Relaxed structures: AgIn2

In AgIn2, every In atom was replaced by Ga, Sn or Bi. Each began in the structure of AgIn2, and the atoms and the lattice relaxed within its symmetry.

AgIn2 (R-3m), relaxed in PBE (VASP):
{"group": "R-3m", "cell": {"a": 3.249, "c": 23.402}, "sites": [["Ag", "3a", 0, 0, 0], ["In", "6c", 0, 0, 0.2292]]}

AgIn2 (R-3m), relaxed in r2SCAN+rVV10 (VASP):
{"group": "R-3m", "cell": {"a": 3.169, "c": 23.095}, "sites": [["Ag", "3a", 0, 0, 0], ["In", "6c", 0, 0, 0.2289]]}

AgIn2 (R-3m), relaxed in AM05 (SIESTA):
{"group": "R-3m", "cell": {"a": 3.173, "c": 22.919}, "sites": [["Ag", "3a", 0, 0, 0], ["In", "6c", 0, 0, 0.229]]}

AgGa2 (R-3m), unstable to distortion according to a learned potential, relaxed in PBE (VASP):
{"group": "R-3m", "cell": {"a": 3.078, "c": 20.05}, "sites": [["Ag", "3a", 0, 0, 0], ["Ga", "6c", 0, 0, 0.2217]]}

AgSn2 (R-3m), relaxed in PBE (VASP):
{"group": "R-3m", "cell": {"a": 3.296, "c": 23.361}, "sites": [["Ag", "3a", 0, 0, 0], ["Sn", "6c", 0, 0, 0.2306]]}

AgBi2 (R-3m), unstable to distortion according to a learned potential, relaxed in r2SCAN+rVV10 (VASP):
{"group": "R-3m", "cell": {"a": 3.419, "c": 23.639}, "sites": [["Ag", "3a", 0, 0, 0], ["Bi", "6c", 0, 0, 0.2344]]}

AgBi2 (R-3m), unstable to distortion according to a learned potential, relaxed in AM05 (SIESTA):
{"group": "R-3m", "cell": {"a": 3.418, "c": 23.418}, "sites": [["Ag", "3a", 0, 0, 0], ["Bi", "6c", 0, 0, 0.2341]]}

AgBi2 (R-3m), held on the lattice of AgIn2, relaxed in PBE (VASP):
{"group": "R-3m", "cell": {"a": 3.249, "c": 23.4}, "sites": [["Ag", "3a", 0, 0, 0], ["Bi", "6c", 0, 0, 0.2313]]}
